Computed properties of In2Se5S (P1)

This crystal was derived from InSe3 (P1) by replacing 16.7% of the Se by S in an ordered pattern.

How was it computed?
Our DFT code relaxed the cell in r2SCAN+D3(BJ), with our DFT code's soft PAW datasets, plane waves to 500 eV, Gaussian smearing of 0.02 eV. A copy was also relaxed with the hybrid HSE06+D3(BJ) (our DFT code) and rVV10 (our DFT code).

Computing times, on virtual CPUs of a shared AMD EPYC server
Method | k-points | One run
r2SCAN+D3(BJ) (our DFT code) | 7×4×3 | 2 min on 1 CPU
rVV10 (our DFT code) | 7×4×3 | 72 s on 1 CPU
HLE17 (VASP) | 7×4×3 | not given
M08-HX (VASP) | 4×2×2 | not given
HSE06+D3(BJ) (our DFT code) | 4×3×2 | 2.1 min on 1 CPU
One run is the wall time to compute the 8-atom cell from scratch, at fixed geometry with those k-points, plus any analysis of its bands, orbitals and charges, which differs between methods. Semilocal runs correct the energies, forces and stresses of HSE06+D3(BJ) (our DFT code) for a coarse k-mesh, and a single run's time leaves them out.

The formation energy's elemental references include the S8 molecule. HSE06+D3(BJ) (our DFT code): In tests on layered crystals, this functional made a layer's own lattice about 1% too small, and put the layers about 3% too close. The HSE06+D3(BJ) k-mesh is coarse, which can put its gap about 0.05 eV off.

Where are the atoms?
Triclinic, P1 (No. 1), with a = 4.037 Å, b = 6.898 Å, c = 8.908 Å, α = 69.8°, β = 78.9°, γ = 76.0°
S (0.039, 0.668, 0.218)
Se (0.043, 0.022, 0.707), (0.317, 0.470, 0.665), (0.309, 0.121, 0.346), (0.376, 0.235, 0.058), (0.826, 0.723, 0.720)
In (0.994, 0.011, 0.001), (0.453, 0.725, 0.381)

What is known of its stability?
At 0 K, r2SCAN+D3(BJ) finds no imaginary vibration at the zone centre. Its r2SCAN+D3(BJ) energy of mixing from InSe3 and InS3 in the P1 structure is −5 meV/atom.

What does the calculation predict?
Property | r2SCAN+D3(BJ) | HSE06+D3(BJ) | rVV10
Band gap (eV) | 0.86 | 1.38 | 0.30
Formation energy (eV/atom) | −0.384 | −0.353 | −0.270
Volume per atom (Å³) | 28.03 | 26.46 | 28.80
Bulk modulus (GPa) | n/a | 25 | 23
Harmonic-mean electron mass (m_e) | 0.322 | 0.282 | 0.319

In r2SCAN+D3(BJ) the gap is indirect; the valence edge is mainly Se p; the conduction edge is mainly Se p and In s. M08-HX typically makes a semiconductor's gap 2.1 eV too wide. The hybrid M08-HX in the program VASP disagrees on the band gap, giving 3.72 eV.